Relaxed structures: ZrGa3

One point defect at a time was put into ZrGa3: Zr vacancy; B interstitial; H interstitial. The perfect cell has 32 atoms. Its lattice was held, and the atoms relaxed.

ZrGa3 (C2/m), relaxed in PBE:
{"group": "C2/m", "cell": {"a": 5.643, "b": 5.643, "c": 9.229, "beta": 107.8}, "sites": [["Ga", "4e", 0.25, 0.25, 0], ["Ga", "4h", 0, 0.2498, 0.5], ["Ga", "4i", 0.1239, 0.5, 0.2474], ["Zr", "4i", 0.1185, 0, 0.2368]]}

A neutral Zr vacancy in ZrGa3 (C2/m), 32-atom cell, relaxed in PBE:
31
Lattice="-7.98 0 0 0 7.98 0 1.995 1.995 -8.7872" pbc="T T T"
Zr -1.99 2 -6.751
Zr -5.991 2.002 -6.696
Zr -5.992 5.978 -6.705
Zr -1.988 5.979 -6.696
Ga -3.997 7.973 -6.705
Ga 0.005 3.995 -6.618
Ga -3.992 3.994 -6.543
Ga 0.004 7.978 -6.543
Ga -3.993 1.96 -4.385
Ga -0.002 1.982 -4.379
Ga -5.971 3.988 -4.361
Ga -2.008 3.988 -4.379
Ga -3.985 6.02 -4.376
Ga -0.002 5.999 -4.361
Ga -5.95 7.985 -4.376
Ga -2.03 7.977 -4.385
Ga -6.101 2.111 -2.185
Ga -1.874 2.116 -2.187
Ga -6.105 5.865 -2.151
Ga -1.879 5.869 -2.185
Zr -3.99 7.98 -2.056
Zr -3.99 3.99 -2.05
Zr 0 7.98 -2.05
Ga 0.006 2.066 -0.055
Ga -1.924 3.996 -0.055
Ga -6 0.017 -0.009
Ga -3.997 2.01 -0.012
Ga -6.055 3.973 -0.048
Ga -0.017 5.915 -0.048
Ga -3.973 5.97 -0.009
Ga -1.98 7.973 -0.012

A neutral B interstitial in ZrGa3 (C2/m), 32-atom cell, relaxed in PBE:
33
Lattice="-7.98 0 0 0 7.98 0 1.995 1.995 -8.7872" pbc="T T T"
Zr -5.987 1.993 -6.784
Zr -1.981 1.987 -6.757
Zr -5.993 5.999 -6.757
Ga -4.002 3.978 -6.682
Ga -0.006 7.974 -6.669
Ga 0.013 3.991 -6.592
Zr -2.014 5.967 -6.629
Ga -3.989 7.993 -6.592
Ga -1.976 3.699 -4.499
Ga -4.281 6.004 -4.499
Ga -4.044 1.979 -4.449
Ga 0.064 1.971 -4.431
Ga -6.001 3.936 -4.449
Ga 0.08 6.002 -4.407
Ga -6.009 8.044 -4.431
Ga -1.978 8.06 -4.407
B -2.225 5.755 -3.897
Zr -3.916 4.064 -2.264
Zr 0.021 4.003 -2.166
Zr -3.977 8.001 -2.166
Ga -5.932 2.048 -2.12
Ga -1.978 2.01 -2.142
Ga -5.97 6.002 -2.142
Zr 0.054 8.034 -2.127
Ga -1.941 6.039 -1.776
Ga -5.949 0.023 -0.054
Ga -7.957 2.031 -0.054
Ga -3.978 2.041 -0.054
Ga -5.939 4.002 -0.054
Ga -1.992 0.082 -0.027
Ga -2.014 3.96 -0.017
Ga -7.898 5.988 -0.027
Ga -4.02 5.966 -0.017

A neutral H interstitial in ZrGa3 (C2/m), 32-atom cell, relaxed in PBE:
33
Lattice="-7.98 0 0 0 7.98 0 1.995 1.995 -8.7872" pbc="T T T"
Zr -5.986 1.994 -6.725
Zr -1.993 1.994 -6.716
Zr -5.986 5.987 -6.716
Zr -1.993 5.987 -6.723
Ga -3.989 3.991 -6.586
Ga -0.001 3.991 -6.612
Ga -3.989 7.979 -6.612
Ga -0.001 7.979 -6.586
H -1.999 5.981 -4.77
Ga -4.025 1.993 -4.411
Ga 0.035 1.997 -4.407
Ga -1.992 3.867 -4.366
Ga -5.987 3.955 -4.411
Ga -4.113 5.988 -4.366
Ga 0.121 5.984 -4.363
Ga -5.983 8.015 -4.407
Ga -1.996 8.101 -4.363
Ga -1.995 5.985 -2.151
Ga -5.985 1.995 -2.142
Ga -1.995 1.996 -2.071
Zr -3.989 3.991 -2.124
Zr -0.001 3.992 -2.117
Ga -5.984 5.985 -2.071
Zr -3.988 7.979 -2.117
Zr -0.001 7.979 -2.113
Ga -5.982 0.004 -0.012
Ga -7.976 1.998 -0.012
Ga -3.994 1.996 -0.011
Ga -5.984 3.986 -0.011
Ga -1.996 4 -0.011
Ga -3.98 5.984 -0.011
Ga -0.009 5.982 -0.012
Ga -1.998 7.971 -0.012
